Relaxed structures: TiAuZnAl

In TiAuZnAl, every Au atom was replaced by Cu or Ag. Each began in the structure of TiAuZnAl, and the atoms and the lattice relaxed within its symmetry.

TiAuZnAl (Pmmm), relaxed in BLYP (VASP):
{"group": "Pmmm", "cell": {"a": 3.975, "b": 4.108, "c": 4.121}, "sites": [["Al", "1f", 0.5, 0.5, 0], ["Au", "1g", 0, 0.5, 0.5], ["Ti", "1a", 0, 0, 0], ["Zn", "1d", 0.5, 0, 0.5]]}

TiAuZnAl (Pmmm), relaxed in MS2 (GPAW):
{"group": "Pmmm", "cell": {"a": 3.879, "b": 3.978, "c": 4.006}, "sites": [["Al", "1d", 0.5, 0, 0.5], ["Au", "1g", 0, 0.5, 0.5], ["Ti", "1a", 0, 0, 0], ["Zn", "1f", 0.5, 0.5, 0]]}

TiAuZnAl (Pmmm), relaxed in LDA (SIESTA):
{"group": "Pmmm", "cell": {"a": 3.809, "b": 3.935, "c": 3.958}, "sites": [["Al", "1d", 0.5, 0, 0.5], ["Au", "1g", 0, 0.5, 0.5], ["Ti", "1a", 0, 0, 0], ["Zn", "1f", 0.5, 0.5, 0]]}

TiCuZnAl (Pmmm), relaxed in PBEsol (our DFT code):
{"group": "Pmmm", "cell": {"a": 3.756, "b": 3.863, "c": 3.866}, "sites": [["Al", "1f", 0.5, 0.5, 0], ["Cu", "1g", 0, 0.5, 0.5], ["Ti", "1a", 0, 0, 0], ["Zn", "1d", 0.5, 0, 0.5]]}

TiCuZnAl (Pmmm), relaxed in BLYP (VASP):
{"group": "Pmmm", "cell": {"a": 3.824, "b": 3.978, "c": 4.027}, "sites": [["Al", "1f", 0.5, 0.5, 0], ["Cu", "1g", 0, 0.5, 0.5], ["Ti", "1a", 0, 0, 0], ["Zn", "1d", 0.5, 0, 0.5]]}

TiCuZnAl (Pmmm), relaxed in MS2 (GPAW):
{"group": "Pmmm", "cell": {"a": 3.818, "b": 3.818, "c": 3.878}, "sites": [["Al", "1d", 0.5, 0, 0.5], ["Cu", "1g", 0, 0.5, 0.5], ["Ti", "1a", 0, 0, 0], ["Zn", "1f", 0.5, 0.5, 0]]}

TiCuZnAl (Pmmm), relaxed in HSE06 (our DFT code) (doubtful: it relaxed to a cell whose proportions differ from the given one's by over 8%):
{"group": "Pmmm", "cell": {"a": 3.603, "b": 4.001, "c": 4.036}, "sites": [["Al", "1f", 0.5, 0.5, 0], ["Cu", "1g", 0, 0.5, 0.5], ["Ti", "1a", 0, 0, 0], ["Zn", "1d", 0.5, 0, 0.5]]}

TiCuZnAl (Pmmm), relaxed in LDA (SIESTA):
{"group": "Pmmm", "cell": {"a": 3.719, "b": 3.799, "c": 3.803}, "sites": [["Al", "1f", 0.5, 0.5, 0], ["Cu", "1g", 0, 0.5, 0.5], ["Ti", "1a", 0, 0, 0], ["Zn", "1d", 0.5, 0, 0.5]]}

TiAgZnAl (Pmmm), relaxed in PBEsol (our DFT code):
{"group": "Pmmm", "cell": {"a": 3.75, "b": 4.034, "c": 4.091}, "sites": [["Ag", "1g", 0, 0.5, 0.5], ["Al", "1f", 0.5, 0.5, 0], ["Ti", "1a", 0, 0, 0], ["Zn", "1d", 0.5, 0, 0.5]]}

TiAgZnAl (Pmmm), relaxed in BLYP (VASP):
{"group": "Pmmm", "cell": {"a": 3.823, "b": 4.164, "c": 4.273}, "sites": [["Ag", "1g", 0, 0.5, 0.5], ["Al", "1f", 0.5, 0.5, 0], ["Ti", "1a", 0, 0, 0], ["Zn", "1d", 0.5, 0, 0.5]]}

TiAgZnAl (Pmmm), relaxed in MS2 (GPAW):
{"group": "Pmmm", "cell": {"a": 3.787, "b": 4.038, "c": 4.078}, "sites": [["Ag", "1g", 0, 0.5, 0.5], ["Al", "1f", 0.5, 0.5, 0], ["Ti", "1a", 0, 0, 0], ["Zn", "1d", 0.5, 0, 0.5]]}

TiAgZnAl (Pmmm), relaxed in HSE06 (our DFT code) (doubtful: it relaxed to a cell whose proportions differ from the given one's by over 8%):
{"group": "Pmmm", "cell": {"a": 3.548, "b": 4.194, "c": 4.294}, "sites": [["Ag", "1g", 0, 0.5, 0.5], ["Al", "1f", 0.5, 0.5, 0], ["Ti", "1a", 0, 0, 0], ["Zn", "1d", 0.5, 0, 0.5]]}

TiAgZnAl (Pmmm), relaxed in LDA (SIESTA):
{"group": "Pmmm", "cell": {"a": 3.751, "b": 3.959, "c": 4.013}, "sites": [["Ag", "1g", 0, 0.5, 0.5], ["Al", "1f", 0.5, 0.5, 0], ["Ti", "1a", 0, 0, 0], ["Zn", "1d", 0.5, 0, 0.5]]}

TiCuZnAl (Pmmm), held on the lattice of TiAuZnAl, relaxed in r2SCAN (our DFT code):
{"group": "Pmmm", "cell": {"a": 3.878, "b": 4.006, "c": 4.012}, "sites": [["Al", "1f", 0.5, 0.5, 0], ["Cu", "1g", 0, 0.5, 0.5], ["Ti", "1a", 0, 0, 0], ["Zn", "1d", 0.5, 0, 0.5]]}

TiCuZnAl (Pmmm), held on the lattice of TiAuZnAl, relaxed in PBEsol (our DFT code):
{"group": "Pmmm", "cell": {"a": 3.856, "b": 3.986, "c": 3.993}, "sites": [["Al", "1d", 0.5, 0, 0.5], ["Cu", "1g", 0, 0.5, 0.5], ["Ti", "1a", 0, 0, 0], ["Zn", "1f", 0.5, 0.5, 0]]}

TiCuZnAl (Pmmm), held on the lattice of TiAuZnAl, relaxed in BLYP (VASP):
{"group": "Pmmm", "cell": {"a": 3.975, "b": 4.108, "c": 4.121}, "sites": [["Al", "1f", 0.5, 0.5, 0], ["Cu", "1g", 0, 0.5, 0.5], ["Ti", "1a", 0, 0, 0], ["Zn", "1d", 0.5, 0, 0.5]]}

TiCuZnAl (Pmmm), held on the lattice of TiAuZnAl, relaxed in MS2 (GPAW):
{"group": "Pmmm", "cell": {"a": 3.879, "b": 3.978, "c": 4.006}, "sites": [["Al", "1d", 0.5, 0, 0.5], ["Cu", "1g", 0, 0.5, 0.5], ["Ti", "1a", 0, 0, 0], ["Zn", "1f", 0.5, 0.5, 0]]}

TiCuZnAl (Pmmm), held on the lattice of TiAuZnAl, relaxed in HSE06 (our DFT code):
{"group": "Pmmm", "cell": {"a": 3.884, "b": 4.007, "c": 4.032}, "sites": [["Al", "1f", 0.5, 0.5, 0], ["Cu", "1g", 0, 0.5, 0.5], ["Ti", "1a", 0, 0, 0], ["Zn", "1d", 0.5, 0, 0.5]]}

TiCuZnAl (Pmmm), held on the lattice of TiAuZnAl, relaxed in LDA (SIESTA):
{"group": "Pmmm", "cell": {"a": 3.808, "b": 3.935, "c": 3.958}, "sites": [["Al", "1d", 0.5, 0, 0.5], ["Cu", "1g", 0, 0.5, 0.5], ["Ti", "1a", 0, 0, 0], ["Zn", "1f", 0.5, 0.5, 0]]}
